Relaxed structures from a DFT study of Zn on Ga's site in Ga2O3 (R-3c)

They can include metastable forms, forms that only their symmetry keeps from distorting, and reference structures, such as a clean host or a free molecule. Many lattices were held, and may come from another functional.

A supercell with the defect (31 Ga, 48 O and 1 Zn atoms, charge -1), relaxed in r2SCAN:
80
Lattice="-4.9964 -8.6539 0 -9.9927 0 0 -4.9964 -2.8846 -8.9768" pbc="T T T"
Ga -14.989 -8.654 -8.679
Ga -9.989 -8.647 -8.679
Ga -12.488 -4.333 -8.678
Ga -7.502 -4.326 -8.679
O -14.03 -10.086 -7.852
O -8.948 -10.026 -7.886
O -16.709 -8.768 -7.851
O -11.727 -8.777 -7.854
O -14.23 -7.105 -7.851
O -9.229 -7.07 -7.853
O -11.504 -5.781 -7.855
O -6.519 -5.767 -7.855
O -14.201 -4.545 -7.884
O -9.246 -4.453 -7.853
O -11.732 -2.76 -7.854
O -6.83 -2.734 -7.885
Zn -4.998 -2.884 -7.158
Ga -12.499 -7.219 -7.025
Ga -7.485 -7.215 -7.025
Ga -9.996 -2.874 -7.025
Ga -17.52 -10.111 -6.441
Ga -12.463 -10.117 -6.441
Ga -9.993 -5.77 -6.439
Ga -14.986 -5.735 -6.441
O -15.757 -10.227 -5.609
O -10.771 -10.193 -5.568
O -13.246 -8.536 -5.609
O -8.251 -8.52 -5.605
O -15.966 -7.204 -5.608
O -10.976 -7.207 -5.605
O -13.244 -5.908 -5.606
O -8.256 -5.904 -5.607
O -10.748 -4.202 -5.607
O -5.775 -4.236 -5.567
O -13.433 -2.884 -5.567
O -8.485 -2.886 -5.604
Ga -14.99 -8.655 -4.796
Ga -9.997 -8.654 -4.78
Ga -12.489 -4.325 -4.781
Ga -7.494 -4.331 -4.78
Ga -4.997 -2.885 -4.282
Ga -12.493 -7.211 -4.195
Ga -7.494 -7.214 -4.195
Ga -9.992 -2.883 -4.195
O -6.511 -8.655 -3.369
O -14.232 -7.341 -3.367
O -9.239 -7.336 -3.37
O -11.729 -5.636 -3.371
O -9.012 -4.333 -3.372
O -4.012 -4.318 -3.367
O -6.729 -3.019 -3.365
O -9.236 -1.309 -3.367
O -4.249 -1.314 -3.366
O -11.52 -8.641 -3.343
O -6.744 -5.655 -3.342
O -11.715 -3.009 -3.342
Ga -9.993 -5.769 -2.535
Ga -4.987 -5.761 -2.544
Ga -7.493 -1.456 -2.544
Ga -2.511 -1.438 -2.544
Ga -10.005 -8.657 -1.956
Ga -12.488 -4.315 -1.956
Ga -7.486 -4.337 -1.956
Ga -14.99 -8.654 -1.947
O -13.251 -8.79 -1.119
O -8.268 -8.785 -1.147
O -10.76 -7.082 -1.124
O -5.751 -7.084 -1.119
O -13.465 -5.756 -1.146
O -8.476 -5.777 -1.123
O -10.745 -4.453 -1.124
O -5.749 -4.46 -1.117
O -8.246 -2.772 -1.147
O -3.259 -2.752 -1.117
O -10.978 -1.439 -1.118
O -5.983 -1.446 -1.116
Ga -12.501 -7.201 -0.289
Ga -7.5 -7.226 -0.289
Ga -9.978 -2.883 -0.289
Ga -4.997 -2.885 -0.294

A supercell with the defect (63 Ga, 96 O and 1 Zn atoms, charge -1), relaxed in r2SCAN:
160
Lattice="9.9927 -5.7693 -4.4884 0 11.5386 -4.4884 9.9927 5.7693 4.4884" pbc="T T T"
Zn 9.993 5.769 -7.156
Ga 9.995 2.921 -6.439
Ga 7.525 7.191 -6.439
Ga 12.458 7.196 -6.439
O 9.237 -1.567 -5.611
O 9.011 1.448 -5.612
O 11.74 2.75 -5.609
O 9.215 4.42 -5.563
O 6.503 5.765 -5.609
O 11.55 5.771 -5.563
O 9.213 7.117 -5.563
O 14.226 7.08 -5.612
O 6.741 8.78 -5.613
O 11.733 8.793 -5.609
O 16.723 8.783 -5.611
O 4.017 10.091 -5.611
Ga 9.994 0.009 -4.789
Ga 7.494 4.321 -4.78
Ga 12.496 4.33 -4.78
Ga 5.003 8.649 -4.789
Ga 9.987 8.657 -4.78
Ga 14.981 8.651 -4.788
Ga 9.993 5.769 -4.28
Ga 9.996 -2.876 -4.188
Ga 7.495 1.441 -4.192
Ga 12.491 1.445 -4.198
Ga 4.999 5.768 -4.198
Ga 14.99 5.77 -4.192
Ga 2.504 10.089 -4.188
Ga 7.493 10.097 -4.192
Ga 12.488 10.095 -4.198
Ga 17.478 10.095 -4.188
O 11.04 -4.255 -3.397
O 8.256 -3.006 -3.367
O 5.754 -1.308 -3.366
O 10.753 -1.296 -3.369
O 8.475 -0.001 -3.365
O 13.473 0.001 -3.37
O 5.752 1.311 -3.364
O 10.75 1.32 -3.368
O 13.253 3.013 -3.367
O 5.976 4.324 -3.367
O 10.979 4.334 -3.358
O 15.974 4.326 -3.364
O 3.257 5.64 -3.37
O 8.257 5.633 -3.358
O 18.241 5.637 -3.366
O 5.761 7.339 -3.368
O 10.743 7.341 -3.358
O 15.748 7.34 -3.365
O 3.494 8.644 -3.369
O 13.467 8.649 -3.367
O 18.461 8.653 -3.367
O 0.788 9.874 -3.397
O 5.755 9.969 -3.365
O 10.75 9.971 -3.367
O 15.732 9.96 -3.369
O 3.261 11.661 -3.367
O 8.252 11.671 -3.364
O 13.248 11.668 -3.37
O 18.15 11.689 -3.397
O 5.983 12.979 -3.366
O 8.24 2.999 -3.342
O 13.268 5.636 -3.342
O 8.47 8.672 -3.342
Ga 12.492 -1.451 -2.543
Ga 7.495 -1.448 -2.535
Ga 4.995 2.884 -2.539
Ga 9.993 2.898 -2.548
Ga 14.99 2.884 -2.539
Ga 2.49 7.214 -2.543
Ga 7.506 7.205 -2.548
Ga 12.479 7.205 -2.548
Ga 17.492 7.215 -2.535
Ga 4.991 11.541 -2.535
Ga 9.992 11.54 -2.539
Ga 14.995 11.544 -2.543
Ga 9.994 0.006 -1.952
Ga 14.981 0.001 -1.958
Ga 2.502 4.333 -1.958
Ga 7.499 4.329 -1.953
Ga 12.487 4.329 -1.953
Ga 9.992 8.649 -1.953
Ga 5.001 8.65 -1.952
Ga 14.983 8.652 -1.952
Ga 12.494 12.974 -1.958
Ga 4.992 0 -1.948
Ga 17.489 4.324 -1.948
Ga 7.496 12.985 -1.948
O 9.009 -1.429 -1.117
O 14.005 -1.439 -1.121
O 1.742 -0.133 -1.121
O 6.733 -0.128 -1.121
O 11.734 -0.125 -1.126
O 16.714 -0.131 -1.147
O 4.235 1.573 -1.123
O 9.235 1.574 -1.119
O 14.226 1.573 -1.132
O 1.522 2.899 -1.147
O 6.511 2.885 -1.119
O 11.508 2.886 -1.122
O 16.506 2.881 -1.123
O 4.242 4.201 -1.132
O 9.234 4.196 -1.115
O 14.231 4.196 -1.119
O 1.744 5.899 -1.121
O 6.738 5.899 -1.122
O 11.734 5.899 -1.115
O 16.729 5.895 -1.121
O 4.017 7.209 -1.126
O 9.009 7.213 -1.115
O 14.005 7.211 -1.119
O 6.738 8.523 -1.119
O 11.732 8.523 -1.122
O 16.718 8.517 -1.117
O 4.25 10.22 -1.117
O 9.236 10.226 -1.119
O 14.226 10.225 -1.126
O 6.515 11.54 -1.12
O 11.51 11.534 -1.132
O 14.229 12.848 -1.121
O 9.237 12.854 -1.123
O 11.741 14.54 -1.147
Ga 7.496 1.442 -0.295
Ga 12.49 1.444 -0.3
Ga 17.479 1.429 -0.287
Ga 2.491 1.456 -0.287
Ga 4.998 5.769 -0.3
Ga 9.993 5.769 -0.294
Ga 14.988 5.771 -0.295
Ga 7.494 10.095 -0.295
Ga 12.489 10.095 -0.3
Ga 10.008 14.423 -0.287
Ga 5.004 2.886 0.294
Ga 9.991 2.885 0.293
Ga 14.984 2.891 0.294
Ga 7.495 7.213 0.293
Ga 12.491 7.21 0.293
Ga 9.989 11.531 0.295
O 10.972 1.439 1.114
O 15.943 1.462 1.124
O 3.287 2.77 1.124
O 8.251 2.758 1.124
O 13.244 2.756 1.113
O 5.758 4.46 1.113
O 10.747 4.456 1.122
O 8.478 5.772 1.122
O 13.471 5.766 1.124
O 5.753 7.086 1.114
O 10.753 7.079 1.122
O 8.256 8.784 1.124
O 13.253 8.783 1.114
O 10.976 10.091 1.113
O 10.748 13.076 1.124
Ga 7.493 4.334 1.953
Ga 12.485 4.322 1.953
Ga 9.999 8.652 1.953
Ga 9.992 5.769 2.548
O 9.006 4.327 3.367
O 9.236 7.345 3.367

A supercell with the defect (31 Ga, 48 O and 1 Zn atoms, charge -1), relaxed in HSE06:
80
Lattice="-4.9859 -8.6358 0 -9.9717 0 0 -4.9859 -2.8786 -8.9693" pbc="T T T"
Ga -14.958 -8.635 -8.667
Ga -9.968 -8.628 -8.669
Ga -12.46 -4.324 -8.669
Ga -7.487 -4.318 -8.669
O -8.926 -9.999 -7.884
O -14.168 -4.54 -7.883
O -6.821 -2.728 -7.883
O -14.004 -10.064 -7.846
O -11.7 -8.756 -7.847
O -16.671 -8.745 -7.846
O -14.198 -7.093 -7.845
O -9.208 -7.056 -7.848
O -11.481 -5.769 -7.849
O -6.508 -5.754 -7.848
O -9.226 -4.442 -7.848
O -11.707 -2.757 -7.847
Zn -4.987 -2.878 -7.15
Ga -12.473 -7.204 -7.025
Ga -7.469 -7.199 -7.025
Ga -9.975 -2.868 -7.025
Ga -17.482 -10.089 -6.433
Ga -12.437 -10.095 -6.433
Ga -9.972 -5.757 -6.431
Ga -14.954 -5.723 -6.433
O -15.725 -10.204 -5.605
O -10.752 -10.169 -5.562
O -13.219 -8.519 -5.605
O -8.234 -8.504 -5.602
O -15.931 -7.189 -5.604
O -10.95 -7.192 -5.602
O -13.217 -5.893 -5.602
O -8.24 -5.889 -5.603
O -10.726 -4.195 -5.603
O -5.764 -4.23 -5.561
O -13.401 -2.877 -5.561
O -8.465 -2.88 -5.601
Ga -14.958 -8.636 -4.798
Ga -9.975 -8.635 -4.782
Ga -12.463 -4.316 -4.782
Ga -7.479 -4.322 -4.781
Ga -4.986 -2.879 -4.275
Ga -12.467 -7.196 -4.188
Ga -7.478 -7.198 -4.189
Ga -9.971 -2.876 -4.188
O -6.499 -8.636 -3.367
O -14.201 -7.323 -3.366
O -9.219 -7.317 -3.37
O -11.702 -5.626 -3.37
O -8.995 -4.324 -3.371
O -4.005 -4.309 -3.365
O -6.714 -3.011 -3.364
O -9.216 -1.308 -3.366
O -4.239 -1.311 -3.364
O -11.499 -8.623 -3.341
O -6.727 -5.644 -3.34
O -11.69 -3 -3.34
Ga -9.972 -5.757 -2.537
Ga -4.974 -5.748 -2.548
Ga -7.478 -1.454 -2.547
Ga -2.507 -1.433 -2.548
Ga -9.986 -8.639 -1.952
Ga -12.46 -4.305 -1.952
Ga -7.47 -4.329 -1.952
Ga -14.958 -8.636 -1.943
O -8.229 -2.769 -1.15
O -13.225 -8.77 -1.119
O -8.254 -8.765 -1.15
O -10.74 -7.069 -1.124
O -5.739 -7.071 -1.12
O -8.455 -5.766 -1.123
O -13.434 -5.742 -1.149
O -10.722 -4.441 -1.125
O -5.738 -4.449 -1.117
O -3.253 -2.748 -1.116
O -10.953 -1.435 -1.119
O -5.968 -1.443 -1.115
Ga -12.477 -7.184 -0.295
Ga -7.485 -7.213 -0.295
Ga -9.955 -2.875 -0.294
Ga -4.986 -2.879 -0.299

A supercell with the defect (31 Ga, 48 O and 1 Zn atoms, charge -1), relaxed in PBEsol:
80
Lattice="-5.0039 -8.667 0 -10.0078 0 0 -5.0039 -2.889 -8.9679" pbc="T T T"
Ga -15.012 -8.666 -8.662
Ga -10.004 -8.66 -8.662
Ga -12.507 -4.339 -8.662
Ga -7.513 -4.332 -8.662
O -8.96 -10.043 -7.88
O -14.225 -4.551 -7.878
O -6.84 -2.735 -7.878
O -14.048 -10.101 -7.845
O -16.735 -8.782 -7.844
O -11.745 -8.79 -7.847
O -14.253 -7.113 -7.843
O -9.244 -7.078 -7.846
O -11.519 -5.789 -7.848
O -6.527 -5.776 -7.848
O -9.261 -4.461 -7.846
O -11.751 -2.762 -7.847
Zn -5.005 -2.888 -7.157
Ga -12.518 -7.229 -7.027
Ga -7.496 -7.226 -7.027
Ga -10.01 -2.878 -7.027
Ga -17.546 -10.127 -6.427
Ga -12.481 -10.132 -6.427
Ga -10.008 -5.778 -6.426
Ga -15.009 -5.743 -6.428
O -15.779 -10.245 -5.605
O -10.783 -10.211 -5.568
O -13.265 -8.547 -5.604
O -8.262 -8.532 -5.601
O -15.992 -7.214 -5.603
O -10.995 -7.217 -5.6
O -13.263 -5.918 -5.602
O -8.267 -5.915 -5.602
O -10.763 -4.207 -5.602
O -5.784 -4.238 -5.566
O -13.457 -2.891 -5.565
O -8.499 -2.89 -5.599
Ga -15.012 -8.668 -4.801
Ga -10.012 -8.667 -4.785
Ga -12.508 -4.331 -4.785
Ga -7.506 -4.338 -4.785
Ga -5.004 -2.889 -4.273
Ga -12.512 -7.221 -4.183
Ga -7.505 -7.225 -4.183
Ga -10.006 -2.886 -4.183
O -6.518 -8.668 -3.367
O -14.254 -7.353 -3.365
O -9.253 -7.347 -3.368
O -11.747 -5.642 -3.368
O -9.023 -4.34 -3.37
O -4.016 -4.324 -3.366
O -6.739 -3.024 -3.364
O -9.252 -1.308 -3.365
O -4.257 -1.313 -3.364
O -11.535 -8.655 -3.342
O -6.755 -5.66 -3.34
O -11.734 -3.015 -3.34
Ga -4.994 -5.769 -2.551
Ga -7.504 -1.458 -2.551
Ga -2.515 -1.439 -2.551
Ga -10.008 -5.778 -2.541
Ga -15.012 -8.667 -1.937
Ga -10.02 -8.67 -1.947
Ga -12.506 -4.321 -1.947
Ga -7.497 -4.343 -1.947
O -13.269 -8.806 -1.12
O -8.279 -8.801 -1.148
O -10.776 -7.091 -1.124
O -5.759 -7.093 -1.12
O -13.488 -5.764 -1.146
O -8.49 -5.786 -1.122
O -10.759 -4.462 -1.124
O -5.756 -4.469 -1.117
O -8.257 -2.774 -1.148
O -3.263 -2.755 -1.117
O -10.997 -1.44 -1.118
O -5.994 -1.448 -1.115
Ga -12.521 -7.212 -0.298
Ga -7.511 -7.238 -0.298
Ga -9.993 -2.886 -0.297
Ga -5.004 -2.889 -0.304
